Crystal record: NbWTa2S3Te3Se2 (P3m1)

NbWTa2S3Te3Se2 was built from W2Mo2S3Se5 (P3m1; itself made from WSe2 by substitution) by replacing Mo by Ta, then replacing 60% of the Se by Te in an ordered pattern, then making a 1 + 1 superlattice of W and Nb (0001) planes (on the ordered crystal's own axes).

Method
rVV10: plane-wave DFT, gave the structure

Computing times, on virtual CPUs of a shared Intel Xeon (Granite Rapids) server
Method | k-points | One run
rVV10 | 11×11×1 | 1.9 min on 1 CPU
r2SCAN | 11×11×1 | 94 s on 1 CPU
One run is the wall time to compute the 12-atom cell from scratch, at fixed geometry with those k-points, plus any analysis of its bands, orbitals and charges, which differs between methods.

The density of states is a broadened average over interpolated bands, and can be 20% or more from the value at the Fermi level itself. The formation energy's elemental references include the S8 molecule. The geometry comes from the rVV10 functional, which tends to make lattice constants too large, by up to about 3%.

Structure
The crystal is trigonal (P3m1). Its primitive cell in POSCAR format:
NbWTa2S3Te3Se2
1.0
3.497 0 0
-1.7485 3.0285 0
0 0 26.3909
S Te Se Ta Nb W
3 3 2 2 1 1
Direct
0.3333 0.6667 0.4307
0.3333 0.6667 0.3143
0 0 0.0621
0 0 0.1928
0.3333 0.6667 0.813
0 0 0.5516
0.3333 0.6667 0.9461
0 0 0.689
0.3333 0.6667 0.1173
0.3333 0.6667 0.6262
0 0 0.3725
0 0 0.8843

Properties
Property | rVV10
Formation energy (eV/atom) | −0.614
Volume per atom (Å³) | 23.29
Density of states within 0.4 eV of E_F (states/eV per atom) | 0.63

It has no band gap in rVV10, and the states at the Fermi level are mainly Ta d and Nb d.